Crystal record: LiCa5Zn5Sn (Imm2)

This crystal was built from Ca6Zn5Sn (Immm) by replacing 16.7% of the Ca by Li in an ordered pattern.

We optimised the atoms and lattice with plane-wave PBEsol, keeping the symmetry. For comparison we relaxed it with the machine-learned potential PET-MAD-S 1.6 and r2SCAN.

Computing times, on virtual CPUs of a shared Intel Xeon server
Method | k-points | One run
PBEsol | 6×6×6 | 3 min on 1 CPU
r2SCAN | 6×6×6 | 2.7 min on 1 CPU
PET-MAD-S 1.6 | n/a | under 1 s on 1 CPU
One run is the wall time to compute the 12-atom cell from scratch, at fixed geometry with those k-points, plus any analysis of its bands, orbitals and charges, which differs between methods.

The density of states is a broadened average over interpolated bands, and can be 20% or more from the value at the Fermi level itself.

The crystal is orthorhombic (Imm2). Its primitive cell in fractional coordinates:
a, b, c = 4.995, 7.155, 8.743 Å; α, β, γ = 114.15°, 106.6°, 90°
Li 0 0.2387 0
Ca 0 0.7609 0
Ca 0.6633 0.9168 0.3265
Ca 0.3189 0.0646 0.6378
Ca 0.6811 0.4269 0.3622
Ca 0.3367 0.5903 0.6735
Zn 0.5 0.0453 0
Zn 0.8462 0.874 0.6924
Zn 0.1538 0.1815 0.3076
Zn 0.1509 0.6209 0.3019
Zn 0.8491 0.3191 0.6981
Sn 0.5 0.4611 0

Property | PBEsol | PET-MAD-S 1.6 | r2SCAN
Formation energy (eV/atom) | −0.263 | −0.291 | −0.278
Volume per atom (Å³) | 22.57 | 23.40 | 23.33
Bulk modulus (GPa) | 36 | n/a | n/a
Density of states within 0.4 eV of E_F (states/eV per atom) | 0.55 | n/a | 0.51
Shear modulus (GPa) | 20 | n/a | n/a
Debye temperature from elasticity (K) | 259 | n/a | n/a

It has no band gap in PBEsol.

At 0 K, r2SCAN finds a vibration that is very soft or unstable.